Relaxed structures: Ti3B4

In Ti3B4, one Ti atom in 15 (7-fold site) was replaced by Na, Sn or Au. All runs used one cell of 35 atoms, in which the atoms and the lattice relaxed.

Na substituting for Ti (7-fold site) in Ti3B4 (C2/m), 1 in 15, relaxed in r2SCAN:
35
Lattice="6.0838 -3.2693 0 3.0427 6.5401 0 -4.5632 -1.6354 6.8995" pbc="T T T"
B 4.557 -1.636 0.89
B 1.527 1.636 0.89
B 4.565 1.596 0.879
B 7.605 1.636 0.871
B 4.562 4.945 0.879
B 3.058 -1.578 1.781
B 0 1.635 1.819
B 3.026 1.579 1.781
B 6.112 1.575 1.772
B 3.015 4.965 1.772
Ti 4.593 -3.28 2.54
Ti 1.528 0.021 2.541
Ti 4.556 -0.021 2.541
Ti 1.491 3.281 2.54
Na 4.563 3.27 2.64
Ti -0.006 -1.626 4.366
Ti 3.058 -1.628 4.37
Ti 0 1.635 4.35
Ti 3.026 1.629 4.37
Ti 0.006 4.896 4.366
B -1.526 0.001 5.078
B 1.519 -0.009 5.078
B 4.565 0.01 5.078
B 1.527 3.269 5.078
B 1.521 -3.27 5.18
B -0.007 -3.274 6.025
B -3.036 0.003 6.025
B 0.002 -0.002 6.009
B 3.042 0 6.004
B -0.002 3.272 6.009
Ti -1.521 -1.635 6.887
Ti 1.525 -1.638 6.895
Ti -1.514 1.628 6.896
Ti 1.515 1.642 6.896
Ti 4.559 1.639 6.895

Na substituting for Ti (7-fold site) in Ti3B4 (C2/m), 1 in 15, relaxed in PBEsol:
35
Lattice="6.062 -3.2374 0 3.0313 6.4753 0 -4.5466 -1.619 6.8673" pbc="T T T"
B 4.542 -1.62 0.887
B 1.52 1.62 0.887
B 4.548 1.579 0.873
B 7.578 1.619 0.869
B 4.545 4.896 0.873
B 3.048 -1.56 1.775
B 0 1.619 1.816
B 3.015 1.56 1.775
B 6.09 1.557 1.768
B 3.004 4.918 1.768
Ti 4.572 -3.247 2.534
Ti 1.523 0.018 2.533
Ti 4.539 -0.018 2.533
Ti 1.49 3.248 2.534
Na 4.547 3.238 2.631
Ti -0.006 -1.611 4.341
Ti 3.046 -1.613 4.346
Ti 0 1.619 4.326
Ti 3.017 1.613 4.346
Ti 0.006 4.849 4.341
B -1.52 0.001 5.05
B 1.514 -0.01 5.051
B 4.548 0.01 5.051
B 1.52 3.237 5.05
B 1.515 -3.238 5.16
B -0.008 -3.242 5.996
B -3.023 0.004 5.996
B 0.002 0 5.979
B 3.031 0 5.975
B -0.002 3.238 5.979
Ti -1.516 -1.619 6.854
Ti 1.52 -1.621 6.864
Ti -1.51 1.613 6.861
Ti 1.511 1.624 6.861
Ti 4.542 1.621 6.864

Na substituting for Ti (7-fold site) in Ti3B4 (C2/m), 1 in 15, relaxed in HSE06:
35
Lattice="6.0623 -3.2505 0 3.0319 6.5024 0 -4.5471 -1.6259 6.8714" pbc="T T T"
B 4.539 -1.627 0.888
B 1.523 1.628 0.888
B 4.55 1.585 0.875
B 7.578 1.626 0.866
B 4.545 4.918 0.875
B 3.047 -1.568 1.782
B 0 1.626 1.819
B 3.016 1.569 1.782
B 6.094 1.565 1.769
B 3.001 4.938 1.769
Ti 4.583 -3.263 2.528
Ti 1.521 0.023 2.531
Ti 4.542 -0.022 2.531
Ti 1.48 3.263 2.528
Na 4.547 3.251 2.626
Ti 0 1.626 4.333
Ti -0.003 -1.62 4.351
Ti 3.049 -1.623 4.352
Ti 3.014 1.624 4.352
Ti 0.004 4.871 4.351
B 1.514 -0.011 5.049
B 4.549 0.012 5.049
B -1.521 0 5.051
B 1.521 3.251 5.051
B 1.515 -3.251 5.158
B -0.009 -3.255 6.002
B -3.023 0.004 6.002
B 0.003 -0.003 5.983
B 3.031 0 5.976
B -0.003 3.254 5.983
Ti -1.516 -1.626 6.862
Ti 1.519 -1.629 6.866
Ti -1.508 1.619 6.868
Ti 1.508 1.633 6.868
Ti 4.544 1.629 6.866

Sn substituting for Ti (7-fold site) in Ti3B4 (C2/m), 1 in 15, relaxed in r2SCAN:
35
Lattice="6.0704 -3.2668 0 3.0367 6.5363 0 -4.5535 -1.6347 6.9161" pbc="T T T"
B 4.555 1.574 0.841
B 4.552 4.964 0.841
B 4.553 -1.635 0.894
B 1.518 1.636 0.894
B 7.589 1.635 0.88
B 3.058 -1.561 1.77
B 0 1.634 1.823
B 3.013 1.562 1.77
B 6.105 1.557 1.777
B 3.003 4.98 1.777
Ti 4.535 -3.268 2.561
Ti 1.531 0.012 2.57
Ti 4.54 -0.011 2.57
Ti 1.536 3.269 2.561
Sn 4.554 3.269 2.688
Ti -0.013 -1.618 4.369
Ti 3.047 -1.615 4.38
Ti 0 1.634 4.351
Ti 3.024 1.616 4.38
Ti 0.013 4.886 4.369
B -1.524 0.004 5.082
B 1.514 -0.001 5.099
B 4.557 0.002 5.099
B 1.524 3.264 5.082
B 1.517 -3.268 5.245
B -0.011 -3.267 6.038
B -3.025 -0.001 6.038
B 0.001 0.001 6.01
B 3.035 0.001 6.03
B 0 3.267 6.01
Ti -1.518 -1.634 6.892
Ti 1.527 -1.636 6.913
Ti -1.502 1.63 6.903
Ti 1.502 1.638 6.903
Ti 4.544 1.637 6.913

Sn substituting for Ti (7-fold site) in Ti3B4 (C2/m), 1 in 15, relaxed in PBEsol:
35
Lattice="6.0493 -3.2376 0 3.0259 6.4774 0 -4.5376 -1.6199 6.879" pbc="T T T"
B 4.54 1.555 0.837
B 4.536 4.923 0.837
B 4.538 -1.62 0.89
B 1.511 1.621 0.89
B 7.563 1.62 0.876
B 3.048 -1.543 1.766
B 3.001 1.544 1.766
B 6.084 1.54 1.773
B 0 1.619 1.819
B 2.992 4.938 1.773
Ti 4.517 -3.238 2.549
Ti 1.532 3.239 2.549
Ti 1.523 0.01 2.559
Ti 4.527 -0.009 2.559
Sn 4.538 3.239 2.675
Ti -0.015 -1.604 4.344
Ti 0 1.619 4.325
Ti 0.015 4.842 4.344
Ti 3.038 -1.601 4.355
Ti 3.012 1.602 4.355
B -1.518 0.004 5.051
B 1.509 -0.002 5.066
B 4.54 0.003 5.066
B 1.518 3.234 5.051
B 1.512 -3.238 5.208
B -0.013 -3.238 6.004
B -3.013 -0.001 6.004
B 0.001 0.003 5.976
B 3.025 0 5.996
B 0 3.236 5.976
Ti -1.513 -1.619 6.857
Ti 1.522 -1.621 6.876
Ti -1.497 1.616 6.866
Ti 1.498 1.622 6.866
Ti 4.528 1.622 6.876

Sn substituting for Ti (7-fold site) in Ti3B4 (C2/m), 1 in 15, relaxed in HSE06:
35
Lattice="6.0482 -3.247 0 3.0263 6.4982 0 -4.5373 -1.6256 6.8886" pbc="T T T"
B 4.539 1.564 0.838
B 4.536 4.936 0.838
B 4.538 -1.624 0.89
B 1.511 1.626 0.89
B 7.562 1.626 0.877
B 3.049 -1.551 1.766
B 6.086 1.549 1.776
B 0 1.624 1.823
B 3 1.553 1.766
B 2.99 4.951 1.776
Ti 4.52 -3.248 2.551
Ti 1.529 0.012 2.561
Ti 4.52 -0.011 2.561
Ti 1.529 3.25 2.551
Sn 4.538 3.25 2.681
Ti 0 1.624 4.334
Ti -0.011 -1.609 4.352
Ti 3.035 -1.605 4.363
Ti 3.014 1.607 4.363
Ti 0.011 4.858 4.352
B -1.517 0.004 5.054
B 1.509 -0.001 5.074
B 4.54 0.003 5.074
B 1.518 3.245 5.054
B 1.511 -3.248 5.219
B -0.013 -3.248 6.014
B -3.013 -0.002 6.014
B 0.001 0.001 5.985
B 3.025 0.001 6.006
B -0.001 3.248 5.985
Ti -1.513 -1.625 6.864
Ti 1.521 -1.626 6.885
Ti -1.495 1.62 6.875
Ti 1.496 1.629 6.875
Ti 4.528 1.627 6.885

Au substituting for Ti (7-fold site) in Ti3B4 (C2/m), 1 in 15, relaxed in r2SCAN:
35
Lattice="6.071 -3.2608 0 3.0338 6.5184 0 -4.5524 -1.6288 6.8671" pbc="T T T"
B 4.55 -1.641 0.887
B 1.521 1.64 0.887
B 4.555 1.562 0.864
B 7.588 1.628 0.874
B 4.549 4.955 0.864
B 3.049 -1.569 1.785
B 0 1.63 1.817
B 3.021 1.567 1.785
B 6.098 1.557 1.781
B 3.006 4.96 1.781
Ti 4.571 -3.276 2.539
Ti 1.531 0.027 2.545
Ti 4.539 -0.028 2.545
Ti 1.5 3.274 2.539
Au 4.552 3.259 2.61
Ti -0.004 -1.619 4.338
Ti 3.043 -1.626 4.337
Ti 0 1.63 4.321
Ti 3.027 1.625 4.337
Ti 0.003 4.879 4.338
B -1.524 0.006 5.053
B 1.514 -0.006 5.056
B 4.556 0.005 5.056
B 1.523 3.254 5.053
B 1.518 -3.26 5.152
B -0.008 -3.268 5.988
B -3.027 0.009 5.988
B -0.001 0.008 5.981
B 3.035 -0.001 5.978
B 0 3.251 5.981
Ti -1.517 -1.629 6.854
Ti 1.52 -1.626 6.86
Ti -1.524 1.628 6.854
Ti 1.523 1.632 6.854
Ti 4.55 1.624 6.86

Au substituting for Ti (7-fold site) in Ti3B4 (C2/m), 1 in 15, relaxed in PBEsol:
35
Lattice="6.0496 -3.228 0 3.0234 6.4535 0 -4.5365 -1.6127 6.8329" pbc="T T T"
B 4.535 -1.624 0.884
B 4.539 1.546 0.86
B 1.514 1.623 0.884
B 7.561 1.612 0.873
B 4.534 4.906 0.86
B 3.04 -1.554 1.782
B 6.077 1.543 1.78
B 0 1.613 1.813
B 3.009 1.553 1.782
B 2.996 4.909 1.78
Ti 4.55 -3.241 2.531
Ti 1.525 0.023 2.537
Ti 4.524 -0.024 2.537
Ti 1.499 3.24 2.531
Au 4.536 3.226 2.585
Ti -0.002 -1.606 4.312
Ti 3.03 -1.612 4.312
Ti 0 1.613 4.296
Ti 3.019 1.611 4.312
Ti 0.001 4.833 4.312
B -1.518 0.005 5.024
B 1.51 -0.005 5.027
B 4.539 0.004 5.027
B 1.517 3.222 5.024
B 1.513 -3.227 5.118
B -0.001 0.009 5.949
B 3.025 -0.001 5.947
B 0 3.218 5.949
B -0.008 -3.235 5.957
B -3.016 0.009 5.957
Ti -1.512 -1.613 6.822
Ti 1.514 -1.609 6.828
Ti -1.519 1.612 6.819
Ti 1.518 1.615 6.819
Ti 4.535 1.608 6.828

Au substituting for Ti (7-fold site) in Ti3B4 (C2/m), 1 in 15, relaxed in HSE06:
35
Lattice="6.0512 -3.2437 0 3.0238 6.484 0 -4.5375 -1.6201 6.8379" pbc="T T T"
B 4.534 -1.633 0.883
B 1.516 1.631 0.883
B 4.541 1.551 0.862
B 7.563 1.619 0.87
B 4.533 4.932 0.862
B 3.039 -1.559 1.785
B 6.082 1.549 1.779
B 0 1.621 1.816
B 3.011 1.557 1.785
B 2.993 4.934 1.779
Ti 4.561 -3.26 2.526
Ti 1.527 0.027 2.533
Ti 4.524 -0.029 2.533
Ti 1.489 3.258 2.526
Au 4.537 3.241 2.597
Ti -0.005 -1.61 4.323
Ti 3.038 -1.617 4.322
Ti 0 1.621 4.304
Ti 3.012 1.616 4.322
Ti 0.005 4.852 4.323
B -1.519 0.005 5.026
B 1.509 -0.008 5.028
B 4.541 0.007 5.028
B 1.518 3.237 5.026
B 1.513 -3.243 5.117
B -0.009 -3.252 5.962
B -3.016 0.01 5.962
B 0 0.008 5.956
B 3.025 -0.001 5.952
B 0 3.234 5.956
Ti -1.512 -1.621 6.827
Ti 1.514 -1.618 6.829
Ti -1.519 1.619 6.824
Ti 1.519 1.624 6.824
Ti 4.537 1.617 6.829
